Relaxed structures: SnC

The amount of As in SnC was varied, by putting it in place of one Sn atom in cells of 32, 16 and 8 atoms. In each cell the atoms and the lattice relaxed.

SnC (Pnnm), relaxed in PBE (CP2K):
{"group": "Pnnm", "cell": {"a": 5.995, "b": 6.339, "c": 3.608}, "sites": [["C", "4g", 0.0188, 0.8831, 0.5], ["Sn", "4g", 0.1076, 0.2978, 0]]}

As substituting for Sn in SnC (Pnnm), 6.25% As, relaxed in PBEsol (VASP):
32
Lattice="-5.8784 6.2231 0 -5.8448 -6.1917 0 5.8616 -0.0157 7.0374" pbc="T T T"
Sn -5.164 -4.319 0
C -8.674 -2.319 0
C -2.697 -2.314 0
Sn -6.498 -1.832 0
Sn -5.241 1.89 0
C -8.814 2.423 0
C -3.067 2.385 0
As -6.51 4.4 0
C 0.069 -0.797 1.663
C -0.128 0.697 1.707
Sn -3.596 4.966 1.744
Sn -3.551 -1.229 1.761
C -5.743 -0.715 1.761
C -5.989 0.774 1.776
Sn -8.159 1.28 1.77
Sn -2.3 1.268 1.752
C -3.039 -3.839 3.52
C -2.835 -2.347 3.524
Sn -6.508 -1.858 3.53
Sn -0.647 -1.874 3.508
Sn 0.634 1.815 3.485
C -3.056 2.368 3.517
C -2.852 3.86 3.513
Sn -5.228 1.831 3.553
Sn -2.283 -4.939 5.285
Sn -3.579 -1.242 5.294
Sn 2.311 -1.245 5.276
C 0.118 -0.73 5.276
C -5.99 0.712 5.33
C -0.127 0.759 5.261
Sn -2.298 1.264 5.267
C -5.792 -0.781 5.374

As substituting for Sn in SnC (Pnnm), 6.25% As, relaxed in PBE (CP2K):
32
Lattice="-5.9972 6.2906 0 -6.0125 -6.3056 0 6.0048 0.0075 7.1905" pbc="T T T"
Sn -5.342 -4.429 0
C -8.892 -2.406 0
C -2.871 -2.4 0
Sn -6.654 -1.873 0
Sn -5.37 1.915 0
C -9.045 2.426 0
C -3.127 2.421 0
As -6.644 4.475 0
C 0.104 -0.777 1.734
Sn -3.643 -1.269 1.806
C -5.885 -0.727 1.796
C -0.123 0.695 1.767
C -6.131 0.751 1.812
Sn -8.358 1.266 1.804
Sn -2.359 1.263 1.788
Sn -3.644 5.023 1.783
C -3.122 -3.9 3.598
C -2.909 -2.416 3.602
Sn -6.665 -1.902 3.605
Sn -0.66 -1.894 3.585
Sn -5.351 1.839 3.619
Sn 0.653 1.846 3.571
C -3.114 2.398 3.592
C -2.902 3.882 3.588
Sn -2.366 -5.035 5.403
Sn -3.652 -1.276 5.408
Sn 2.362 -1.261 5.385
C 0.12 -0.719 5.394
C -6.128 0.687 5.424
C -0.126 0.759 5.378
Sn -2.354 1.274 5.386
C -5.901 -0.785 5.457

As substituting for Sn in SnC (Pnnm), 12.5% As, relaxed in PBEsol (VASP):
16
Lattice="-5.8483 0.0334 -3.5068 5.8483 -0.0334 -3.5068 0.0355 -6.1979 -3.5068" pbc="T T T"
C -0.106 -5.484 -8.806
Sn 0.639 -4.388 -7.014
C 2.802 -3.86 -7.014
C -2.913 -3.773 -7.014
As -0.629 -1.818 -7.014
Sn 3.583 -4.957 -5.27
Sn -2.266 -4.924 -5.25
Sn 2.29 -1.257 -5.272
C 0.078 -0.768 -5.308
C -0.106 -5.484 -5.221
Sn -3.559 -1.223 -5.248
Sn 0.716 -4.337 -3.507
C -2.818 -2.339 -3.507
C 3.15 -2.323 -3.507
Sn -0.653 -1.879 -3.507
C 0.078 -0.768 -1.706

As substituting for Sn in SnC (Pnnm), 25% As, relaxed in PBEsol (VASP):
8
Lattice="0 0 3.5821 5.7315 -0.0816 0 -0.0866 6.0508 0" pbc="T T T"
Sn 0.594 1.783 0
C 2.788 2.291 0
C 3.029 3.776 0
As 5.045 4.215 0
C 5.575 0.598 1.791
Sn 3.448 1.2 1.791
Sn 2.166 4.779 1.791
C -0.066 5.235 1.791
